Relaxed structures: PdNiSi2

Films of PdNiSi2 with (100) faces were cut to different thicknesses. Each has the bulk's composition, and bare surfaces. Indices refer to the conventional cell of the ordered crystal (P21). The in-plane lattice was held at the bulk's, and all atoms relaxed.

The (100) surface of PdNiSi2 (P21), 13.5 Å film, relaxed in PBEsol (VASP):
24
Lattice="4.8217 0 0 0 4.6576 0 0 0 25.4961" pbc="T T F"
Si 0.585 3.402 6.481
Pd 2.935 2.819 6.728
Si 1.948 0.649 7.14
Ni 4.245 0.442 7.806
Si 4.225 2.79 8.637
Ni 1.551 3.755 8.878
Si 3.161 0.433 9.856
Pd 0.721 1.34 10.111
Pd 3.112 2.721 10.943
Si 0.739 3.679 11.035
Ni 3.993 0.383 12.245
Si 1.717 1.163 12.362
Si 4.128 2.761 13.134
Ni 1.582 3.541 13.251
Si 3.15 0.245 14.461
Pd 0.701 1.203 14.553
Pd 3.132 2.584 15.385
Si 0.75 3.491 15.64
Ni 3.961 0.169 16.618
Si 1.814 1.134 16.859
Ni 1.834 3.482 17.69
Si 4.359 3.275 18.356
Pd 0.524 1.105 18.768
Si 2.996 0.522 19.015
